Relaxed structures from a DFT study of InGaZnO4 (R3m) with Sb on 25% of the Ga sites (3.1×10²¹ cm⁻³); crystal with Ga and Zn in separate layers, periodic array of neutral dopants, at the undoped r2SCAN lattice

They can include metastable forms, forms that only their symmetry keeps from distorting, and reference structures, such as a clean host or a free molecule. Many lattices were held, and may come from another functional.

A doped cell (Ga3In4Zn4SbO16), relaxed in r2SCAN on the undoped crystal's lattice:
{"group": "R3m", "cell": {"a": 6.621, "c": 25.765}, "sites": [["Ga", "9b", 0.0043, 0.5022, 0.0672], ["In", "3a", 0, 0, 0.2785], ["In", "9b", 0.003, 0.5015, 0.2854], ["O", "3a", 0, 0, 0.1635], ["O", "3a", 0, 0, 0.4037], ["O", "3a", 0, 0, 0.5767], ["O", "3a", 0, 0, 0.9932], ["O", "9b", 0.0001, 0.5, 0.1445], ["O", "9b", 0.0099, 0.505, 0.9912], ["O", "9b", 0.013, 0.5065, 0.5781], ["O", "9b", 0.0267, 0.5134, 0.3988], ["Sb", "3a", 0, 0, 0.0729], ["Zn", "3a", 0, 0, 0.5004], ["Zn", "9b", 0.0111, 0.5055, 0.503]]}
